Relaxed structures: W3Ge2Si4

Hydrostatic pressure was applied to W3Ge2Si4. The atoms and the lattice relaxed at each pressure.

W3Ge2Si4 (Cm), relaxed in PBEsol (VASP):
{"group": "Cm", "cell": {"a": 8.574, "b": 3.237, "c": 9.72, "beta": 112.18}, "sites": [["Ge", "2a", 0.1657, 0.5, 0.2214], ["Ge", "2a", 0.1666, 0.5, 0.5566], ["Si", "2a", 0.1641, 0.5, 0.8873], ["Si", "2a", 0.3346, 0, 0.1073], ["Si", "2a", 0.3364, 0, 0.7826], ["Si", "2a", 0.3386, 0, 0.4465], ["W", "2a", 0.0001, 0, 0.67], ["W", "2a", 0.497, 0.5, 0.9964], ["W", "2a", 0.497, 0.5, 0.3319]]}

W3Ge2Si4 (Cm), relaxed in LDA (SIESTA):
{"group": "Cm", "cell": {"a": 8.54, "b": 3.22, "c": 9.669, "beta": 112.16}, "sites": [["Ge", "2a", 0.1659, 0.5, 0.2215], ["Ge", "2a", 0.167, 0.5, 0.5566], ["Si", "2a", 0.1642, 0.5, 0.8874], ["Si", "2a", 0.3344, 0, 0.1074], ["Si", "2a", 0.336, 0, 0.7823], ["Si", "2a", 0.3383, 0, 0.4464], ["W", "2a", 0.0003, 0, 0.6701], ["W", "2a", 0.4968, 0.5, 0.9963], ["W", "2a", 0.4972, 0.5, 0.332]]}

W3Ge2Si4 (Cm), at 2 GPa, relaxed in r2SCAN (VASP):
{"group": "Cm", "cell": {"a": 8.544, "b": 3.239, "c": 9.73, "beta": 112.29}, "sites": [["Ge", "2a", 0.1655, 0.5, 0.2214], ["Ge", "2a", 0.1665, 0.5, 0.5565], ["Si", "2a", 0.1638, 0.5, 0.8872], ["Si", "2a", 0.3347, 0, 0.1075], ["Si", "2a", 0.3364, 0, 0.7826], ["Si", "2a", 0.3386, 0, 0.4464], ["W", "2a", 0.0001, 0, 0.6699], ["W", "2a", 0.4971, 0.5, 0.9965], ["W", "2a", 0.4972, 0.5, 0.332]]}

W3Ge2Si4 (Cm), at 2 GPa, relaxed in PBE (Quantum ESPRESSO):
{"group": "Cm", "cell": {"a": 8.619, "b": 3.255, "c": 9.775, "beta": 112.19}, "sites": [["Ge", "2a", 0.1658, 0.5, 0.2214], ["Ge", "2a", 0.1669, 0.5, 0.5566], ["Si", "2a", 0.1642, 0.5, 0.8874], ["Si", "2a", 0.3345, 0, 0.1072], ["Si", "2a", 0.3362, 0, 0.7826], ["Si", "2a", 0.3387, 0, 0.4465], ["W", "2a", 0.0001, 0, 0.6702], ["W", "2a", 0.4968, 0.5, 0.9962], ["W", "2a", 0.4969, 0.5, 0.3318]]}

W3Ge2Si4 (Cm), at 2 GPa, relaxed in PBEsol (VASP):
{"group": "Cm", "cell": {"a": 8.552, "b": 3.227, "c": 9.69, "beta": 112.17}, "sites": [["Ge", "2a", 0.1658, 0.5, 0.2215], ["Ge", "2a", 0.1667, 0.5, 0.5566], ["Si", "2a", 0.1642, 0.5, 0.8874], ["Si", "2a", 0.3344, 0, 0.1073], ["Si", "2a", 0.3362, 0, 0.7825], ["Si", "2a", 0.3384, 0, 0.4464], ["W", "2a", 0.0001, 0, 0.67], ["W", "2a", 0.4971, 0.5, 0.9964], ["W", "2a", 0.4971, 0.5, 0.3319]]}

W3Ge2Si4 (Cm), at 2 GPa, relaxed in LDA (SIESTA):
{"group": "Cm", "cell": {"a": 8.516, "b": 3.211, "c": 9.639, "beta": 112.15}, "sites": [["Ge", "2a", 0.166, 0.5, 0.2215], ["Ge", "2a", 0.1671, 0.5, 0.5566], ["Si", "2a", 0.1643, 0.5, 0.8875], ["Si", "2a", 0.3343, 0, 0.1074], ["Si", "2a", 0.3358, 0, 0.7822], ["Si", "2a", 0.3382, 0, 0.4464], ["W", "2a", 0.0003, 0, 0.6701], ["W", "2a", 0.4968, 0.5, 0.9963], ["W", "2a", 0.4972, 0.5, 0.332]]}

W3Ge2Si4 (Cm), at 4 GPa, relaxed in r2SCAN (VASP):
{"group": "Cm", "cell": {"a": 8.522, "b": 3.229, "c": 9.699, "beta": 112.28}, "sites": [["Ge", "2a", 0.1657, 0.5, 0.2214], ["Ge", "2a", 0.1666, 0.5, 0.5565], ["Si", "2a", 0.164, 0.5, 0.8873], ["Si", "2a", 0.3346, 0, 0.1074], ["Si", "2a", 0.3362, 0, 0.7825], ["Si", "2a", 0.3384, 0, 0.4464], ["W", "2a", 0.0001, 0, 0.6699], ["W", "2a", 0.4971, 0.5, 0.9965], ["W", "2a", 0.4973, 0.5, 0.332]]}

W3Ge2Si4 (Cm), at 4 GPa, relaxed in PBE (Quantum ESPRESSO):
{"group": "Cm", "cell": {"a": 8.594, "b": 3.245, "c": 9.743, "beta": 112.18}, "sites": [["Ge", "2a", 0.166, 0.5, 0.2215], ["Ge", "2a", 0.167, 0.5, 0.5566], ["Si", "2a", 0.1644, 0.5, 0.8875], ["Si", "2a", 0.3344, 0, 0.1072], ["Si", "2a", 0.336, 0, 0.7825], ["Si", "2a", 0.3385, 0, 0.4464], ["W", "2a", 0.0001, 0, 0.6702], ["W", "2a", 0.4969, 0.5, 0.9963], ["W", "2a", 0.497, 0.5, 0.3319]]}

W3Ge2Si4 (Cm), at 4 GPa, relaxed in PBEsol (VASP):
{"group": "Cm", "cell": {"a": 8.53, "b": 3.217, "c": 9.662, "beta": 112.17}, "sites": [["Ge", "2a", 0.1659, 0.5, 0.2215], ["Ge", "2a", 0.1668, 0.5, 0.5566], ["Si", "2a", 0.1644, 0.5, 0.8875], ["Si", "2a", 0.3343, 0, 0.1073], ["Si", "2a", 0.336, 0, 0.7824], ["Si", "2a", 0.3382, 0, 0.4464], ["W", "2a", 0.0001, 0, 0.67], ["W", "2a", 0.4971, 0.5, 0.9965], ["W", "2a", 0.4971, 0.5, 0.3319]]}

W3Ge2Si4 (Cm), at 4 GPa, relaxed in LDA (SIESTA):
{"group": "Cm", "cell": {"a": 8.494, "b": 3.201, "c": 9.61, "beta": 112.14}, "sites": [["Ge", "2a", 0.1662, 0.5, 0.2216], ["Ge", "2a", 0.1672, 0.5, 0.5566], ["Si", "2a", 0.1644, 0.5, 0.8875], ["Si", "2a", 0.3341, 0, 0.1074], ["Si", "2a", 0.3356, 0, 0.7821], ["Si", "2a", 0.338, 0, 0.4463], ["W", "2a", 0.0003, 0, 0.6701], ["W", "2a", 0.4969, 0.5, 0.9964], ["W", "2a", 0.4973, 0.5, 0.332]]}

W3Ge2Si4 (Cm), at 8 GPa, relaxed in r2SCAN (VASP):
{"group": "Cm", "cell": {"a": 8.48, "b": 3.21, "c": 9.642, "beta": 112.25}, "sites": [["Ge", "2a", 0.1659, 0.5, 0.2215], ["Ge", "2a", 0.1668, 0.5, 0.5566], ["Si", "2a", 0.1643, 0.5, 0.8875], ["Si", "2a", 0.3343, 0, 0.1074], ["Si", "2a", 0.3359, 0, 0.7823], ["Si", "2a", 0.3381, 0, 0.4463], ["W", "2a", 0.0001, 0, 0.6699], ["W", "2a", 0.4972, 0.5, 0.9966], ["W", "2a", 0.4973, 0.5, 0.332]]}

W3Ge2Si4 (Cm), at 8 GPa, relaxed in PBE (Quantum ESPRESSO):
{"group": "Cm", "cell": {"a": 8.548, "b": 3.225, "c": 9.682, "beta": 112.17}, "sites": [["Ge", "2a", 0.1662, 0.5, 0.2215], ["Ge", "2a", 0.1671, 0.5, 0.5567], ["Si", "2a", 0.1647, 0.5, 0.8877], ["Si", "2a", 0.3341, 0, 0.1072], ["Si", "2a", 0.3356, 0, 0.7823], ["Si", "2a", 0.3381, 0, 0.4464], ["W", "2a", 0.0001, 0, 0.6701], ["W", "2a", 0.497, 0.5, 0.9963], ["W", "2a", 0.4971, 0.5, 0.3319]]}

W3Ge2Si4 (Cm), at 8 GPa, relaxed in PBEsol (VASP):
{"group": "Cm", "cell": {"a": 8.489, "b": 3.199, "c": 9.607, "beta": 112.15}, "sites": [["Ge", "2a", 0.1662, 0.5, 0.2215], ["Ge", "2a", 0.167, 0.5, 0.5567], ["Si", "2a", 0.1647, 0.5, 0.8876], ["Si", "2a", 0.334, 0, 0.1072], ["Si", "2a", 0.3357, 0, 0.7823], ["Si", "2a", 0.3379, 0, 0.4463], ["W", "2a", 0.0001, 0, 0.67], ["W", "2a", 0.4972, 0.5, 0.9965], ["W", "2a", 0.4972, 0.5, 0.3319]]}

W3Ge2Si4 (Cm), at 8 GPa, relaxed in LDA (SIESTA):
{"group": "Cm", "cell": {"a": 8.453, "b": 3.183, "c": 9.556, "beta": 112.12}, "sites": [["Ge", "2a", 0.1664, 0.5, 0.2216], ["Ge", "2a", 0.1674, 0.5, 0.5567], ["Si", "2a", 0.1647, 0.5, 0.8877], ["Si", "2a", 0.3339, 0, 0.1073], ["Si", "2a", 0.3354, 0, 0.782], ["Si", "2a", 0.3377, 0, 0.4463], ["W", "2a", 0.0003, 0, 0.67], ["W", "2a", 0.497, 0.5, 0.9964], ["W", "2a", 0.4973, 0.5, 0.332]]}
